Relaxed structures: Ta7W5

In Ta7W5, every Ta atom was replaced by Ti, V or Nb. Each began in the structure of Ta7W5, and the atoms and the lattice relaxed within its symmetry.

Ta7W5 (Cmmm), relaxed in PBEsol (Quantum ESPRESSO):
{"group": "Cmmm", "cell": {"a": 6.433, "b": 19.41, "c": 3.207}, "sites": [["Ta", "2a", 0, 0, 0], ["Ta", "4i", 0, 0.1689, 0], ["Ta", "8q", 0.2429, 0.4161, 0.5], ["W", "2b", 0, 0.5, 0], ["W", "4f", 0.25, 0.25, 0.5], ["W", "4i", 0, 0.3304, 0]]}

Ti7W5 (Cmmm), relaxed in PBEsol (Quantum ESPRESSO):
{"group": "Cmmm", "cell": {"a": 6.386, "b": 18.945, "c": 3.162}, "sites": [["Ti", "2a", 0, 0, 0], ["Ti", "4i", 0, 0.168, 0], ["Ti", "8q", 0.2297, 0.4179, 0.5], ["W", "2b", 0, 0.5, 0], ["W", "4f", 0.25, 0.25, 0.5], ["W", "4i", 0, 0.3292, 0]]}

V7W5 (Cmmm), relaxed in PBEsol (Quantum ESPRESSO):
{"group": "Cmmm", "cell": {"a": 6.078, "b": 18.222, "c": 3.051}, "sites": [["V", "2a", 0, 0, 0], ["V", "4i", 0, 0.1637, 0], ["V", "8q", 0.2442, 0.0818, 0.5], ["W", "2b", 0, 0.5, 0], ["W", "4f", 0.25, 0.25, 0.5], ["W", "4i", 0, 0.3362, 0]]}

Nb7W5 (Cmmm), relaxed in PBEsol (Quantum ESPRESSO):
{"group": "Cmmm", "cell": {"a": 6.438, "b": 19.309, "c": 3.203}, "sites": [["Nb", "2a", 0, 0, 0], ["Nb", "4i", 0, 0.1689, 0], ["Nb", "8q", 0.2446, 0.4161, 0.5], ["W", "2b", 0, 0.5, 0], ["W", "4f", 0.25, 0.25, 0.5], ["W", "4i", 0, 0.3312, 0]]}

V7W5 (Cmmm), held on the lattice of Ta7W5, relaxed in r2SCAN (VASP):
{"group": "Cmmm", "cell": {"a": 6.486, "b": 19.586, "c": 3.227}, "sites": [["V", "2a", 0, 0, 0], ["V", "4i", 0, 0.1671, 0], ["V", "8q", 0.246, 0.4179, 0.5], ["W", "2b", 0, 0.5, 0], ["W", "4f", 0.25, 0.25, 0.5], ["W", "4i", 0, 0.3332, 0]]}

V7W5 (Cmmm), held on the lattice of Ta7W5, relaxed in PBEsol (Quantum ESPRESSO):
{"group": "Cmmm", "cell": {"a": 6.433, "b": 19.41, "c": 3.207}, "sites": [["V", "2a", 0, 0, 0], ["V", "4i", 0, 0.167, 0], ["V", "8q", 0.2469, 0.4179, 0.5], ["W", "2b", 0, 0.5, 0], ["W", "4f", 0.25, 0.25, 0.5], ["W", "4i", 0, 0.3336, 0]]}
